Crystal record: Cr4CoNiB4 (Pmmn)

Cr4CoNiB4 was modelled from Mo2CoB2 (Immm) by replacing Mo by Cr, then making a 2 + 2 superlattice of Co and Ni (010) planes.

How was it computed?
Structure relaxed by r2SCAN in the program VASP. Relaxed separately: PBEsol (VASP) and the machine-learned potential MACE-MPA-0.

Computing times, on virtual CPUs of a shared Intel Xeon server
Method | k-points | One run
r2SCAN (VASP) | 11×5×4 | not given
r2SCAN (GPAW) | 11×5×4 | 12 min on 8 CPUs
PBEsol (VASP) | 11×5×4 | not given
MACE-MPA-0 | n/a | 1.1 s on 1 CPU
One run is the wall time to compute the 20-atom cell from scratch, at fixed geometry with those k-points, plus any analysis of its bands, orbitals and charges, which differs between methods.

The properties listed below are for a state with no moment on Co, Cr or Ni. The density of states is a broadened average over interpolated bands, and can be 20% or more from the value at the Fermi level itself.

Where are the atoms?
Orthorhombic, Pmmn (No. 59, origin choice 1), with a = 3.019 Å, b = 6.584 Å, c = 8.693 Å
B 2a (0, 0, 0.474), 2a (0, 0, 0.976), 2a (0, 0, 0.274), 2a (0, 0, 0.776)
Ni 2b (0, 1/2, 0.375)
Co 2b (1/2, 0, 0.125)
Cr 4e (0, 0.302, 0.626), 4e (0, 0.300, 0.124)

What does the calculation predict?
Property | Method and value
Formation energy (eV/atom) | r2SCAN gives −0.249, PBEsol gives −0.441, MACE-MPA-0 gives −0.370
Volume per atom (Å³) | r2SCAN gives 8.64, PBEsol gives 8.56, MACE-MPA-0 gives 8.69
Bulk modulus (GPa) | MACE-MPA-0 gives 293
Density of states within 0.4 eV of E_F (states/eV per atom) | r2SCAN gives 0.65, PBEsol gives 0.69

It has no band gap in r2SCAN, and the states at the Fermi level are mainly Cr d.

What is known of its stability?
At 0 K, MACE-MPA-0 finds no imaginary vibration in a supercell of 40 atoms.